Crystal record: Au4InSb3O8 (R-3m)

This crystal was derived from AuBiO2 (C2/m) by replacing Bi by In, then replacing 75% of the In by Sb in an ordered pattern.

How was it computed?
r2SCAN: meta-GGA DFT (VASP), gave the structure
HSE06: hybrid DFT (VASP), at the r2SCAN geometry
PBEsol: plane-wave DFT (VASP), relaxed for itself

Computing times, on virtual CPUs of a shared Intel Xeon server
Method | k-points | One run
r2SCAN (VASP) | 5×5×5 | 3.3 min on 4 CPUs
PBEsol (VASP) | 5×5×5 | 5.9 min on 1 CPU
r2SCAN-L (VASP) | 5×5×5 | 3.9 min on 2 CPUs
HSE06 (VASP) | 3×3×3 | 14 min on 16 CPUs
One run is the wall time to compute the 16-atom cell from scratch, at fixed geometry with those k-points, plus any analysis of its bands, orbitals and charges, which differs between methods.

A machine-learned potential finds that this structure, once disturbed, distorts and gains at least 75 meV per atom. Spin-orbit coupling is left out of the properties listed below, though the crystal holds Sb.

What does the calculation predict?
Property | r2SCAN | HSE06 | PBEsol
Band gap (eV) | 0.65 | 1.38 | 0.37
Formation energy (eV/atom) | −0.781 | n/a | −0.745
Volume per atom (Å³) | 16.55 | n/a | 16.37
Harmonic-mean electron mass (m_e) | 0.470 | n/a | 0.437

In r2SCAN the gap is nearly direct in this ordered cell; the valence edge is mainly O p and Sb s; the conduction edge is mainly Sb p.

What is known of its stability?
At 0 K, the machine-learned potential SevenNet-0 finds it unstable, with imaginary vibration at the zone centre (down to 267i cm⁻¹).

Where are the atoms?
The crystal is trigonal (R-3m). Its primitive cell in extended XYZ format, in Å:
16
Lattice="0 -7.0608 0 1.0612 -3.5304 -6.0221 5.6863 3.5304 3.0717" pbc="T T T"
O 1.991 -3.53 0.351
O 2.525 -5.38 -2.61
O 2.02 0 0.257
O 2.525 -1.681 -2.61
O 4.727 -7.061 -3.207
O 4.222 -5.38 -0.34
O 4.757 -3.53 -3.301
O 4.222 -1.681 -0.34
Au 0 0 0
Au 0.531 -1.765 -3.011
Au 0 -3.53 0
Au 0.531 -5.296 -3.011
Sb 2.843 1.765 1.536
Sb 2.843 -1.765 1.536
Sb 3.374 -3.53 -1.475
In 3.374 0 -1.475